TaW2O8 (Amm2)

The starting structure is that of W3O8 (Cmmm), with 1/3 of the W replaced by Ta in one ordered arrangement.

Structure relaxed by PBEsol in the program VASP. Relaxed separately: the machine-learned potential PET-OMat-S.

Computing times, on virtual CPUs of a shared server
Method | k-points | One run
PBEsol (VASP) | 9×6×6 | 4.3 min on 1 CPU
PET-OMat-S | n/a | under 1 s on 1 CPU
One run is the wall time to compute the 11-atom cell from scratch, at fixed geometry with those k-points, plus any analysis of its bands, orbitals and charges, which differs between methods.

The density of states is a broadened average over interpolated bands, and can be 20% or more from the value at the Fermi level itself. The k-mesh alone can make changes of about 3% in the density of states, so its trend here is hardly resolved.

Formation energy (eV/atom): PBEsol gives −2.412
Volume per atom (Å³): PBEsol gives 11.62, PET-OMat-S gives 12.20
Density of states within 0.4 eV of E_F (states/eV per atom): PBEsol gives 0.20

It has no band gap in PBEsol, and the states at the Fermi level are mainly W d.

At 0 K, PET-OMat-S finds it unstable, with imaginary vibration at the zone centre (down to 36i cm⁻¹).

The crystal is orthorhombic (Amm2). Its primitive cell in POSCAR format:
TaW2O8
1.0
0 0 3.8037
3.2735 5.1317 0
-3.2735 5.1317 0
O Ta W
8 1 2
Direct
0 0.3384 0.9421
0 0.6689 0.0405
0 0.0405 0.6689
0 0.9421 0.3384
0 0.5035 0.5035
0.5 0.0022 0.0022
0.5 0.2964 0.2964
0.5 0.6944 0.6944
0 0.3193 0.3193
0 0.689 0.689
0 0.0054 0.0054